Au2Cu3NiSn2 (Pm)

The starting structure is that of Cu3Sn (P6_3/mmc), with 1/3 of the Cu replaced by Au and 1/6 of the Cu replaced by Ni in one ordered arrangement.

Method
The DFT code relaxed the cell in PBE, with the DFT code's soft PAW datasets, plane waves to 420 eV, Gaussian smearing of 0.1 eV. A copy was also relaxed with the machine-learned potential MACE-MPA-0.

Computing times, on virtual CPUs of a shared Intel Xeon (Granite Rapids) server
Method | k-points | One run
PBE | 8×8×7 | 4.1 min on 2 CPUs
MACE-MPA-0 | n/a | under 1 s on 1 CPU
One run is the wall time to compute the 8-atom cell from scratch, at fixed geometry with those k-points, plus any analysis of its bands, orbitals and charges, which differs between methods.

The density of states is a broadened average over interpolated bands, and can be 20% or more from the value at the Fermi level itself. The properties listed below are for a state with no moment on Ni.

Structure
The crystal is monoclinic (Pm). Its primitive cell in POSCAR format:
Au2Cu3NiSn2
1.0
0 -2.4663 5.084
-4.4317 0 0
0 -3.2195 -5.0855
Ni Cu Sn Au
1 3 2 2
Direct
0.1559 0 0.8279
0.842 0.5 0.7051
0.8432 0.5 0.1486
0.1582 0 0.3039
0.2949 0.5 0.6558
0.6988 0 0.3519
0.6696 0 0.8362
0.3373 0.5 0.1706

Stability
At 0 K, PBE finds no imaginary vibration at the zone centre.

Properties
Property | PBE | MACE-MPA-0
Formation energy (eV/atom) | −0.034 | −0.043
Volume per atom (Å³) | 16.02 | 15.88
Bulk modulus (GPa) | n/a | 108
Density of states at E_F (states/eV per atom) | 0.40 | n/a
Highest phonon at Γ (cm⁻¹) | 185 | 168

It has no band gap in PBE.